Computed properties of Y2TaNbN4O2 (C2)

Y2TaNbN4O2 was modelled from LaTaN2O (C2/m) by replacing La by Y, then relaxing it anew from a structure of space group Ima2, then replacing 50% of the Ta by Nb in an ordered pattern.

The geometry is from PBEsol (VASP, 520 eV cutoff) under symmetry constraints. Single-point runs followed with the hybrid HSE06 (Quantum ESPRESSO). Values from the machine-learned potential MACE-MPA-0+D3(BJ) follow a separate relaxation.

Computing times, on virtual CPUs of a shared AMD EPYC server
Method | k-points | One run
PBEsol (VASP) | 6×6×6 | not given
r2SCAN (VASP) | 6×6×6 | not given
HSE06 (Quantum ESPRESSO) | 3×3×3 | 10 min on 16 CPUs
DD-r2SCANH (VASP) | 3×3×3 | not given
MACE-MPA-0+D3(BJ) | n/a | under 1 s on 1 CPU
One run is the wall time to compute the 10-atom cell from scratch, at fixed geometry with those k-points, plus any analysis of its bands, orbitals and charges, which differs between methods. One run of DD-r2SCANH (VASP) leaves out the run for its permittivity.

A static permittivity above about 25 can be sensitive to the pseudopotential for Ta. Programs then differ by 10 to 40%, and two that agree can share an error.

The crystal is monoclinic (C2). Its primitive cell in fractional coordinates:
a, b, c = 5.554, 5.554, 5.555 Å; α, β, γ = 91.18°, 119.6°, 119.03°
N 0.9852 0.2993 0.8179
N 0.4814 0.1673 0.1821
N 0.984 0.6686 0.1881
N 0.4805 0.7959 0.8119
O 0.3664 0.2347 0.6294
O 0.6053 0.737 0.3706
Y 0.9667 0.2449 0.2222
Y 0.0227 0.7445 0.7778
Nb 0.5041 0.5041 0
Ta 0.5032 0.0032 0.5

Property | Method and value
Band gap (eV) | PBEsol gives 1.14, HSE06 gives 1.99
Formation energy (eV/atom) | PBEsol gives −2.009, MACE-MPA-0+D3(BJ) gives −1.966
Volume per atom (Å³) | PBEsol gives 12.24, MACE-MPA-0+D3(BJ) gives 12.57
Mean static permittivity | PBEsol gives 143.9

In PBEsol the gap is indirect; the valence edge is mainly N p; the conduction edge is mainly Nb d and Ta d.

At 0 K, PBEsol finds no imaginary vibration at the zone centre, though MACE-MPA-0+D3(BJ) finds it unstable, with imaginary vibration in a supercell of 80 atoms (down to 99i cm⁻¹).